Crystal record: In3AuAl2Sb6 (Pmm2)

This crystal was built from In3GaAl2Sb6 (Pmm2; itself made from AlSb by substitution) by replacing Ga by Au.

How was it computed?
r2SCAN: meta-GGA DFT (VASP), gave the structure
PBEsol: plane-wave DFT (VASP), relaxed for itself
PET-MAD-S 1.6: machine-learned potential, relaxed for itself

Computing times, on virtual CPUs of a shared Intel Xeon server
Method | k-points | One run
r2SCAN (VASP) | 7×2×5 | 3.1 min on 8 CPUs
PBEsol (VASP) | 7×2×5 | 4.2 min on 2 CPUs
TASK (VASP) | 7×2×5 | 35 min on 2 CPUs
HSE06 (VASP) | 4×1×3 | 10 min on 6 CPUs
PET-MAD-S 1.6 | n/a | under 1 s on 1 CPU
One run is the wall time to compute the 12-atom cell from scratch, at fixed geometry with those k-points, plus any analysis of its bands, orbitals and charges, which differs between methods.

The density of states is a broadened average over interpolated bands, and can be 20% or more from the value at the Fermi level itself.

Where are the atoms?
The crystal is orthorhombic (Pmm2). Its primitive cell in POSCAR format:
In3AuAl2Sb6
1.0
4.5147 0 0
0 13.5666 0
0 0 6.2998
Al Au In Sb
2 1 3 6
Direct
0.5 0.1661 0.5021
0.5 0.8339 0.5021
0.5 0.5 0.497
0 0.3345 0.9978
0 0 0.0013
0 0.6655 0.9978
0.5 0.3336 0.7282
0 0.167 0.2685
0.5 0 0.7353
0 0.833 0.2685
0.5 0.6664 0.7282
0 0.5 0.2732

What does the calculation predict?
Formation energy (eV/atom): r2SCAN gives −0.140, PBEsol gives −0.010, PET-MAD-S 1.6 gives −0.141
Volume per atom (Å³): r2SCAN gives 32.15, PBEsol gives 31.71, PET-MAD-S 1.6 gives 32.05
Bulk modulus (GPa): PET-MAD-S 1.6 gives 48
Density of states within 0.4 eV of E_F (states/eV per atom): r2SCAN gives 0.34, PBEsol gives 0.36

It has no band gap in r2SCAN.

What is known of its stability?
At 0 K, PET-MAD-S 1.6 finds no imaginary vibration in a supercell of 48 atoms.